Tetragonal Cs2NaAlBr5F from first principles

Cs2NaAlBr5F was built from Cs2NaTlF6 (Fm-3m) by replacing Tl by Al, then replacing 83.3% of the F by Br in an ordered pattern.

How was it computed?
r2SCAN: meta-GGA DFT (our DFT code), gave the structure
HSE06: hybrid DFT (our DFT code), at the r2SCAN geometry
PBEsol: plane-wave DFT (our DFT code), relaxed for itself

Computing times, on virtual CPUs of a shared AMD EPYC server
Method | k-points | One run
r2SCAN (our DFT code) | 5×5×5 | 60 s on 1 CPU
PBEsol (our DFT code) | 5×5×5 | 44 s on 1 CPU
r2SCAN+D3(BJ) (our DFT code) | 5×5×5 | 39 s on 1 CPU
RS-DDH (VASP) | 3×3×3 | not given
HSE06 (our DFT code) | 3×3×3 | 74 s on 1 CPU
One run is the wall time to compute the 10-atom cell from scratch, at fixed geometry with those k-points, plus any analysis of its bands, orbitals and charges, which differs between methods. One run of RS-DDH (VASP) leaves out the run for its permittivity. Semilocal runs correct the energies, forces and stresses of HSE06 (our DFT code) for a coarse k-mesh, and a single run's time leaves them out.

The formation energy's elemental references include the Br2 molecule. The HSE06 k-mesh is coarse, which can put its gap about 0.05 eV off.

What does the calculation predict?
Property | r2SCAN | HSE06 | PBEsol
Band gap (eV) | 3.54 | 4.04 | 2.83
Formation energy (eV/atom) | −2.088 | n/a | −1.898
Volume per atom (Å³) | 29.98 | n/a | 29.02
Bulk modulus (GPa) | n/a | n/a | 20
Harmonic-mean electron mass (m_e) | 0.383 | 0.364 | 0.350
Harmonic-mean hole mass (m_e) | n/a | n/a | 0.93

In r2SCAN the gap is direct; the valence edge is mainly Br p; the conduction edge is mainly Na s and Al s. The hybrid RS-DDH in the program VASP disagrees on the band gap, giving 5.37 eV.

What is known of its stability?
At 0 K, r2SCAN finds a vibration that is very soft or unstable.

Where are the atoms?
data_Cs2NaAlBr5F
_symmetry_space_group_name_H-M 'I4mm'
_symmetry_Int_Tables_number 107
_cell_length_a 7.84
_cell_length_b 7.84
_cell_length_c 9.754
_cell_angle_alpha 90
_cell_angle_beta 90
_cell_angle_gamma 90
loop_
_atom_site_label
_atom_site_fract_x
_atom_site_fract_y
_atom_site_fract_z
Br1 0.2673 0.2673 0.0161
Br2 0 0 0.2664
F1 0 0 0.6956
Na1 0 0 0.9358
Cs1 0 0.5 0.2605
Al1 0 0 0.5167

Al has 5 Br at 2.44 to 2.58 and 1 F at 1.74 Å.